Relaxed structures: TiNbO4

The outermost plane of O on both faces of a (100) film of TiNbO4 was replaced by S or Se. The film has 18 atoms in its cell. They relaxed, at the in-plane lattice that an earlier step gave it.

A (100) film of TiNbO4, about 10 Å thick ({110} on the underlying tetragonal axes), relaxed in PBEsol (GPAW):
18
Lattice="6.7553 0 0 0 2.9561 0 0 0 22.2258" pbc="T T F"
O 0 1.478 6.555
O 2.066 0 7.498
O 4.689 0 7.498
Ti 0 0 7.615
Nb 3.378 1.478 7.908
O 0 1.478 9.128
O 3.378 1.478 9.738
O 1.435 0 11.113
Ti 3.378 0 11.113
O 5.32 0 11.113
Nb 0 1.478 11.113
O 3.378 1.478 12.488
O 0 1.478 13.098
Nb 3.378 1.478 14.318
Ti 0 0 14.611
O 2.066 0 14.728
O 4.689 0 14.728
O 0 1.478 15.671

A (100) film of TiNbO4, about 10 Å thick ({110} on the underlying tetragonal axes), relaxed in AM05 (SIESTA):
18
Lattice="6.7553 0 0 0 2.9561 0 0 0 22.2258" pbc="T T F"
O 0 1.478 6.548
O 2.061 0 7.475
O 4.694 0 7.475
Ti 0 0 7.606
Nb 3.378 1.478 7.896
O 0 1.478 9.118
O 3.378 1.478 9.751
O 1.44 0 11.113
Ti 3.378 0 11.113
O 5.315 0 11.113
Nb 0 1.478 11.113
O 3.378 1.478 12.474
O 0 1.478 13.108
Nb 3.378 1.478 14.33
Ti 0 0 14.62
O 2.061 0 14.751
O 4.694 0 14.751
O 0 1.478 15.678

A (100) film of TiNbO4, about 10 Å thick ({110} on the underlying tetragonal axes), with S for the outermost O, spin-polarized, relaxed in PBEsol (GPAW):
18
Lattice="6.7553 0 0 0 2.9561 0 0 0 22.1183" pbc="T T F"
S 0 1.478 5.842
O 2.064 0 7.549
O 4.691 0 7.549
Ti 0 0 7.63
Nb 3.378 1.478 7.884
O 0 1.478 9.027
O 3.378 1.478 9.714
O 1.414 0 11.059
Ti 3.378 0 11.059
O 5.341 0 11.059
Nb 0 1.478 11.059
O 3.378 1.478 12.405
O 0 1.478 13.092
Nb 3.378 1.478 14.235
Ti 0 0 14.488
O 2.064 0 14.57
O 4.691 0 14.57
S 0 1.478 16.276

A (100) film of TiNbO4, about 10 Å thick ({110} on the underlying tetragonal axes), with S for the outermost O, spin-polarized, relaxed in AM05 (SIESTA):
18
Lattice="6.7553 0 0 0 2.9561 0 0 0 22.1183" pbc="T T F"
S 0 1.478 5.826
O 2.058 0 7.521
O 4.698 0 7.521
Ti 0 0 7.621
Nb 3.378 1.478 7.871
O 0 1.478 9.011
O 3.378 1.478 9.726
O 1.425 0 11.059
Ti 3.378 0 11.059
O 5.331 0 11.059
Nb 0 1.478 11.059
O 3.378 1.478 12.392
O 0 1.478 13.107
Nb 3.378 1.478 14.247
Ti 0 0 14.498
O 2.058 0 14.598
O 4.698 0 14.598
S 0 1.478 16.292

A (100) film of TiNbO4, about 10 Å thick ({110} on the underlying tetragonal axes), with Se for the outermost O, spin-polarized, relaxed in PBEsol (GPAW):
18
Lattice="6.7553 0 0 0 2.9561 0 0 0 22.1183" pbc="T T F"
Se 0 1.478 5.618
O 2.051 0 7.535
O 4.704 0 7.535
Ti 0 0 7.647
Nb 3.378 1.478 7.879
O 0 1.478 9.008
O 3.378 1.478 9.71
O 1.413 0 11.059
Ti 3.378 0 11.059
O 5.343 0 11.059
Nb 0 1.478 11.059
O 3.378 1.478 12.408
O 0 1.478 13.11
Nb 3.378 1.478 14.239
Ti 0 0 14.471
O 2.051 0 14.583
O 4.704 0 14.583
Se 0 1.478 16.5

A (100) film of TiNbO4, about 10 Å thick ({110} on the underlying tetragonal axes), with Se for the outermost O, spin-polarized, relaxed in AM05 (SIESTA):
18
Lattice="6.7553 0 0 0 2.9561 0 0 0 22.1183" pbc="T T F"
Se 0 1.478 5.583
O 2.044 0 7.505
O 4.711 0 7.505
Ti 0 0 7.639
Nb 3.378 1.478 7.865
O 0 1.478 8.996
O 3.378 1.478 9.722
O 1.424 0 11.059
Ti 3.378 0 11.059
O 5.331 0 11.059
Nb 0 1.478 11.059
O 3.378 1.478 12.397
O 0 1.478 13.123
Nb 3.378 1.478 14.253
Ti 0 0 14.479
O 2.044 0 14.613
O 4.711 0 14.613
Se 0 1.478 16.535
